Relaxed structures: Mo5Ge3

In Mo5Ge3, every Mo atom was replaced by V, Nb, Ta or W. Each began in the structure of Mo5Ge3, and the atoms and the lattice relaxed within its symmetry.

Mo5Ge3 (I4/mcm), relaxed in PBEsol (VASP):
{"group": "I4/mcm", "cell": {"a": 9.799, "c": 4.94}, "sites": [["Ge", "4a", 0, 0, 0.25], ["Ge", "8h", 0.1682, 0.3318, 0], ["Mo", "4b", 0, 0.5, 0.25], ["Mo", "16k", 0.0769, 0.2299, 0.5]]}

V5Ge3 (I4/mcm), relaxed in PBEsol (VASP):
{"group": "I4/mcm", "cell": {"a": 9.47, "c": 4.781}, "sites": [["Ge", "4a", 0, 0, 0.25], ["Ge", "8h", 0.1659, 0.3341, 0], ["V", "4b", 0, 0.5, 0.25], ["V", "16k", 0.0757, 0.2288, 0.5]]}

Nb5Ge3 (I4/mcm), relaxed in PBEsol (VASP):
{"group": "I4/mcm", "cell": {"a": 10.115, "c": 5.097}, "sites": [["Ge", "4a", 0, 0, 0.25], ["Ge", "8h", 0.1655, 0.3345, 0], ["Nb", "4b", 0, 0.5, 0.25], ["Nb", "16k", 0.0762, 0.2224, 0.5]]}

Ta5Ge3 (I4/mcm), relaxed in PBEsol (VASP):
{"group": "I4/mcm", "cell": {"a": 10.066, "c": 5.132}, "sites": [["Ge", "4a", 0, 0, 0.25], ["Ge", "8h", 0.1667, 0.3333, 0], ["Ta", "4b", 0, 0.5, 0.25], ["Ta", "16k", 0.0749, 0.2235, 0.5]]}

W5Ge3 (I4/mcm), relaxed in PBEsol (VASP):
{"group": "I4/mcm", "cell": {"a": 9.789, "c": 5.009}, "sites": [["Ge", "4a", 0, 0, 0.25], ["Ge", "8h", 0.17, 0.33, 0], ["W", "4b", 0, 0.5, 0.25], ["W", "16k", 0.0742, 0.2305, 0.5]]}

Ta5Ge3 (I4/mcm), held on the lattice of Mo5Ge3, relaxed in PBEsol (VASP):
{"group": "I4/mcm", "cell": {"a": 9.799, "c": 4.939}, "sites": [["Ge", "4a", 0, 0, 0.25], ["Ge", "8h", 0.1669, 0.3331, 0], ["Ta", "4b", 0, 0.5, 0.25], ["Ta", "16k", 0.0758, 0.2229, 0.5]]}
